Crystal record: Zn2SbAsO7 (C2/m)

This crystal was built from Zn2VAsO7 (Cm; itself made from Mn2V2O7 by substitution) by rearranging the V and As atoms into a pattern of space group C2/m, then replacing V by Sb.

We optimised the atoms and lattice with plane-wave PBEsol in VASP, keeping the symmetry. We then ran the hybrid HSE06 (VASP) and LAK (VASP) on the result. For comparison we relaxed it with the machine-learned potential SevenNet-l3i5.

Computing times, on virtual CPUs of a shared server
Method | k-points | One run
PBEsol (VASP) | 4×3×3 | 3.6 min on 2 CPUs
LAK (VASP) | 4×3×3 | 5.5 min on 8 CPUs
HSE06 (VASP) | 2×2×2 | 12 min on 4 CPUs
SevenNet-l3i5 | n/a | 1.2 s on 1 CPU
One run is the wall time to compute the 22-atom cell from scratch, at fixed geometry with those k-points, plus any analysis of its bands, orbitals and charges, which differs between methods.

In PBEsol, the valence edge lies off the points of symmetry and was only roughly located, which at times puts the hole mass 10% or more off.

Monoclinic, C2/m (No. 12), with a = 10.804 Å, b = 8.796 Å, c = 6.497 Å, β = 114.8°
O 4i (0.1874, 0, 0.220), 4i (0.1464, 0, 0.576), 4i (0.6209, 0, 0.002), 8j (0.4100, 0.313, 0.157), 8j (0.1213, 0.339, 0.397)
Sb 4i (0.8114, 0, 0.081)
As 4i (0.2867, 0, 0.507)
Zn 4h (0, 0.220, 1/2), 4g (0, 0.317, 0)

Zn has 6 O at 2.00 to 2.41 Å; Sb has 5 O at 1.90 to 2.08 Å; As has 4 O at 1.69 to 1.75 Å.

Property | Method and value
Band gap (eV) | PBEsol gives 1.23, HSE06 gives 3.10, LAK gives 2.04
Formation energy (eV/atom) | PBEsol gives −1.364
Volume per atom (Å³) | PBEsol gives 12.74, SevenNet-l3i5 gives 13.33
Harmonic-mean electron mass (m_e) | PBEsol gives 0.262
Harmonic-mean hole mass (m_e) | PBEsol gives 1.78

In PBEsol the gap is indirect; the valence edge is mainly O p.

At 0 K, SevenNet-l3i5 finds it unstable against strain.